Relaxed structures: Ga3AlP2As2

One point defect at a time was put into Ga3AlP2As2: P vacancy (next to 4 Ga); As interstitial; O interstitial. The perfect cell has 32 atoms. Its lattice was held, and the atoms relaxed.

A neutral P vacancy (next to 4 Ga) in Ga3AlP2As2 (Amm2), 32-atom cell, relaxed in r2SCAN:
31
Lattice="-7.8715 0 0 3.9358 -7.8657 0 0 0 11.1228" pbc="T T T"
Ga -5.372 -0.002 0.22
As 2.028 -6.026 1.245
As -1.908 -1.843 1.245
As -1.971 -5.866 1.413
As -5.906 -2.002 1.413
Ga -3.993 -5.921 2.817
Ga 0.081 -5.927 2.786
Ga -3.854 -1.942 2.786
Ga -0.057 -1.948 2.817
P -0.024 -3.95 4.153
P -3.96 -3.918 4.153
P -3.966 -0.002 4.177
P -0.031 -0.002 4.184
Ga -2.015 -3.989 5.535
Ga 1.921 -3.88 5.535
Al -5.95 -0.002 5.544
Al -2.002 -0.002 5.517
As 1.91 -5.887 6.944
As -2.025 -1.982 6.944
As -2.132 -5.944 7.047
As -6.068 -1.925 7.047
Ga -0.083 -5.884 8.344
Ga -4.018 -1.985 8.344
Ga -4.136 -5.965 8.593
Ga -0.2 -1.904 8.593
P -3.792 -0.002 9.65
P -0.015 -3.975 9.756
P -3.951 -3.894 9.756
Ga -1.474 -0.002 10.493
Al 1.968 -3.963 11.075
Al -1.967 -3.906 11.075

A neutral P vacancy (next to 4 Ga) in Ga3AlP2As2 (Amm2), 32-atom cell, relaxed in PBEsol:
31
Lattice="-7.8602 0 0 3.9301 -7.8517 0 0 0 11.1013" pbc="T T T"
Ga -5.386 -0.002 0.208
As 2.022 -6.034 1.235
As -1.908 -1.822 1.235
As -1.976 -5.851 1.414
As -5.906 -2.005 1.413
Ga -3.994 -5.908 2.815
Ga 0.079 -5.92 2.773
Ga -3.851 -1.935 2.773
Ga -0.064 -1.947 2.815
P -3.956 -3.906 4.145
P -0.026 -3.948 4.145
P -3.959 -0.002 4.163
P -0.029 -0.002 4.175
Ga -2.01 -3.985 5.523
Ga 1.92 -3.869 5.523
Al -5.935 -0.002 5.53
Al -2 -0.002 5.505
As 1.913 -5.876 6.936
As -2.018 -1.979 6.936
As -2.133 -5.936 7.039
As -6.063 -1.919 7.039
Ga -0.082 -5.875 8.331
Ga -4.012 -1.98 8.331
Ga -4.123 -5.981 8.581
Ga -0.193 -1.873 8.582
P -3.774 -0.002 9.643
P -0.012 -3.955 9.73
P -3.943 -3.9 9.73
Ga -1.457 -0.002 10.485
Al 1.966 -3.963 11.051
Al -1.964 -3.892 11.051

A neutral As interstitial in Ga3AlP2As2 (Amm2), 32-atom cell, spin-polarized, relaxed in r2SCAN:
33
Lattice="-7.8715 0 0 3.9358 -7.8657 0 0 0 11.1228" pbc="T T T"
As -1.897 -5.885 1.305
As 1.897 -5.885 1.305
As -5.87 -1.966 1.324
As -2.001 -1.966 1.324
Ga -3.936 -5.525 2.503
Ga 0 -2.226 2.631
Ga 0 -5.971 2.835
Ga -3.936 -1.85 2.794
P 0 -4.062 4.134
P -3.936 -3.747 4.106
P 0 -7.862 4.188
As -3.936 -6.656 4.556
P 0 -1.031 4.577
Ga -1.972 -3.947 5.483
Ga 1.972 -3.947 5.483
Al -5.845 -0.075 5.604
Al -2.027 -0.075 5.604
As -1.922 -5.907 6.976
As 1.922 -5.907 6.976
As -5.843 -2.036 7.02
As -2.029 -2.036 7.02
Ga -3.936 -5.913 8.343
Ga 0 -1.967 8.348
Ga 0 -5.872 8.451
Ga -3.936 -2.039 8.492
P 0 -3.881 9.719
P -3.936 -0.012 9.741
P 0 -0.004 9.683
P -3.936 -4.016 9.758
Al -1.953 -3.926 11.021
Al 1.953 -3.926 11.021
Ga -5.928 0 11.027
Ga -1.944 0 11.027

A neutral As interstitial in Ga3AlP2As2 (Amm2), 32-atom cell, spin-polarized, relaxed in PBEsol:
33
Lattice="-7.8602 0 0 3.9301 -7.8517 0 0 0 11.1013" pbc="T T T"
As -1.891 -5.883 1.304
As 1.891 -5.883 1.304
As -5.859 -1.956 1.318
As -2.001 -1.956 1.318
Ga -3.93 -5.549 2.509
Ga 0 -2.187 2.627
Ga 0 -5.95 2.833
Ga -3.93 -1.854 2.787
P 0 -4.032 4.118
P -3.93 -3.758 4.092
P 0 -7.848 4.167
As -3.93 -6.623 4.612
P 0 -1.062 4.625
Ga -1.969 -3.938 5.456
Ga 1.969 -3.938 5.456
Al -5.821 -0.076 5.586
Al -2.04 -0.076 5.586
As -1.915 -5.89 6.954
As 1.915 -5.89 6.954
As -5.83 -2.039 7.003
As -2.03 -2.039 7.003
Ga -3.93 -5.904 8.316
Ga 0 -1.958 8.324
Ga 0 -5.855 8.442
Ga -3.93 -2.041 8.486
P -3.93 -4.02 9.74
P 0 -3.865 9.698
P -3.93 -0.011 9.716
P 0 -0.001 9.656
Al -1.95 -3.922 11.002
Al 1.95 -3.922 11.002
Ga -5.917 0.001 10.994
Ga -1.943 0.001 10.994

A neutral O interstitial in Ga3AlP2As2 (Amm2), 32-atom cell, relaxed in r2SCAN:
33
Lattice="-7.8715 0 0 3.9358 -7.8657 0 0 0 11.1228" pbc="T T T"
As -1.918 -5.888 1.344
As -5.854 -2 1.344
As 1.97 -5.907 1.385
As -1.965 -1.981 1.385
Ga -3.884 -5.877 2.746
Ga 0.051 -2.011 2.746
Ga 0.02 -5.884 2.829
Ga -3.916 -2.004 2.829
P -7.487 -0.011 3.956
P -3.796 -0.011 4.12
P -3.964 -3.967 4.173
P -0.028 -3.921 4.173
O -0.574 -0.011 5.224
Ga -2.005 -3.945 5.521
Ga 1.931 -3.943 5.521
Al -5.694 -0.011 5.462
Al -2.183 -0.011 5.789
As -2.011 -5.934 6.926
As -5.947 -1.953 6.926
As 1.842 -5.837 7.049
As -2.093 -2.051 7.049
Ga -3.989 -5.931 8.365
Ga -0.105 -5.862 8.448
Ga -4.041 -2.026 8.448
Ga -0.053 -1.956 8.365
P -3.964 -3.992 9.747
P -0.028 -3.896 9.747
P -3.972 -0.011 9.731
P -0.029 -0.011 9.732
Al 1.953 -3.97 11.055
Al -1.983 -3.918 11.055
Ga -5.921 -0.011 11.065
Ga -2 -0.011 11.073

A neutral O interstitial in Ga3AlP2As2 (Amm2), 32-atom cell, relaxed in PBEsol:
33
Lattice="-7.8602 0 0 3.9301 -7.8517 0 0 0 11.1013" pbc="T T T"
As -1.92 -5.881 1.343
As -5.85 -1.993 1.343
As 1.962 -5.898 1.381
As -1.968 -1.976 1.381
Ga -3.888 -5.866 2.744
Ga 0.042 -2.008 2.744
Ga 0.015 -5.87 2.823
Ga -3.915 -2.004 2.823
P -7.467 -0.011 3.951
P -3.768 -0.011 4.099
P -3.961 -3.96 4.164
P -0.031 -3.914 4.164
O -0.525 -0.011 5.264
Al -5.664 -0.011 5.447
Ga -2.003 -3.941 5.506
Ga 1.927 -3.933 5.506
Al -2.167 -0.011 5.779
As -2.009 -5.925 6.911
As -5.939 -1.949 6.911
As 1.835 -5.82 7.036
As -2.095 -2.054 7.036
Ga -3.986 -5.923 8.345
Ga -0.055 -1.95 8.345
Ga -0.111 -5.851 8.435
Ga -4.042 -2.023 8.435
P -3.96 -3.989 9.724
P -0.03 -3.885 9.724
P -3.969 -0.011 9.71
P -0.032 -0.011 9.711
Al 1.946 -3.963 11.031
Al -1.984 -3.911 11.031
Ga -5.917 -0.011 11.039
Ga -2.001 -0.011 11.047
